Tetragonal NiAgRu2 from first principles

NiAgRu2 was modelled from NiAgCu2 (I4/mmm; itself made from Cu by substitution) by replacing Cu by Ru.

The DFT code relaxed the cell in PBEsol, with the DFT code's soft PAW datasets, plane waves to 420 eV, Gaussian smearing of 0.1 eV. A copy was also relaxed with the machine-learned potential PET-OMat-S.

Computing times, on virtual CPUs of a shared Intel Xeon (Granite Rapids) server
Method | k-points | One run
PBEsol | 14×14×14 | 91 s on 1 CPU
PET-OMat-S | n/a | under 1 s on 1 CPU
One run is the wall time to compute the 4-atom cell from scratch, at fixed geometry with those k-points, plus any analysis of its bands, orbitals and charges, which differs between methods.

The properties listed below are for a state with no moment on Ni. The plasma energy is the unscreened one, from the bands' slopes on the Fermi surface, which was sampled on a fine grid of its own, and not on the k-mesh. It is not the plasmon's energy, which is shifted by transitions between bands. Among metals that have been measured, Drude fits to optical data mostly come within 10% of such values for simple and noble metals. They are up to about 40% lower for transition metals and their compounds, and lower still for strongly correlated ones. The mean over directions is a root mean square, and can be far from the value in any one direction: here the values in the basal plane and along c differ by a factor of up to 1.5. The product ρλ of resistivity and mean free path follows from the Fermi surface alone, which was sampled on a fine grid of its own, and not on the k-mesh. It assumes one mean free path λ for all electrons, and gives neither ρ nor λ by itself. The smaller it is, the less resistivity a thin film's or wire's surfaces add. As a guide to real films it is rough: among metals that have been measured, fits to resistivity against thickness match it for some, and are larger for most, at times tenfold. The mean over directions is a harmonic one, and can be far from the value in any one direction: here the values in the basal plane and along c differ by a factor of up to 1.6.

The crystal is tetragonal (I4/mmm). Its primitive cell in fractional coordinates:
a, b, c = 4.766, 4.766, 4.766 Å; α, β, γ = 134.84°, 134.84°, 65.79°
Ni 0.5 0.5 0
Ru 0.25 0.75 0.5
Ru 0.75 0.25 0.5
Ag 0 0 0

Property | Method and value
Formation energy (eV/atom) | PBEsol gives 0.500, PET-OMat-S gives 0.509
Volume per atom (Å³) | PBEsol gives 13.40, PET-OMat-S gives 13.93
Drude plasma energy (mean over directions), in eV | PBEsol gives 6.16
Resistivity times mean free path, ρλ (mean over directions), in 10⁻¹⁶ Ω m² | PBEsol gives 5.79

It has no band gap in PBEsol, and the states at the Fermi level are mainly Ru d.

At 0 K, PBEsol finds an imaginary vibration in a supercell of 108 atoms, which may only come from too few k-points. In PBEsol it is unstable against its elements.